Relaxed structures: AuPd3

Films of AuPd3 with (111) faces were cut to different thicknesses. Each has the bulk's composition, and bare surfaces. The in-plane lattice was held at the bulk's, and all atoms relaxed.

The (111) surface of AuPd3 (Pm-3m), 11.3 Å film, relaxed in PBEsol (VASP):
20
Lattice="5.551 0 0 -2.7755 4.8073 0 0 0 22.0643" pbc="T T F"
Au 2.775 1.602 6.439
Pd 0 1.592 6.53
Pd -1.397 4.011 6.53
Pd 1.397 4.011 6.53
Pd 1.395 0.806 8.775
Pd 4.155 0.806 8.775
Au 0 3.205 8.777
Pd 2.775 3.196 8.775
Au 0 0 11.032
Pd 2.775 0 11.032
Pd -1.388 2.404 11.032
Pd 1.388 2.404 11.032
Pd 0 1.611 13.289
Au 2.775 1.602 13.287
Pd -1.38 4.002 13.289
Pd 1.38 4.002 13.289
Pd 1.379 0.796 15.534
Pd 4.172 0.796 15.534
Pd 2.775 3.215 15.534
Au 0 3.205 15.625
